Relaxed structures: Pb5S4Se

In Pb5S4Se, a fraction x of the Se atoms was replaced by Te. Every composition used one cell of 20 atoms with 2 of these sites, and the atoms and the lattice relaxed.

Pb5S4Se (P-1), relaxed in PBE (VASP):
{"group": "P-1", "cell": {"a": 4.279, "b": 7.402, "c": 9.575, "alpha": 97.45, "beta": 102.84, "gamma": 106.66}, "sites": [["Pb", "1a", 0, 0, 0], ["Pb", "2i", 0.2081, 0.811, 0.6049], ["Pb", "2i", 0.3971, 0.5995, 0.195], ["S", "2i", 0.0955, 0.8939, 0.2969], ["S", "2i", 0.3007, 0.7029, 0.898], ["Se", "1h", 0.5, 0.5, 0.5]]}

Pb5S4Te (P-1), relaxed in PBE (VASP):
{"group": "P-1", "cell": {"a": 4.324, "b": 7.471, "c": 9.715, "alpha": 97.24, "beta": 102.79, "gamma": 106.69}, "sites": [["Pb", "1a", 0, 0, 0], ["Pb", "2i", 0.2232, 0.8296, 0.6158], ["Pb", "2i", 0.3926, 0.5992, 0.1873], ["S", "2i", 0.0864, 0.883, 0.2894], ["S", "2i", 0.3015, 0.7086, 0.8934], ["Te", "1h", 0.5, 0.5, 0.5]]}
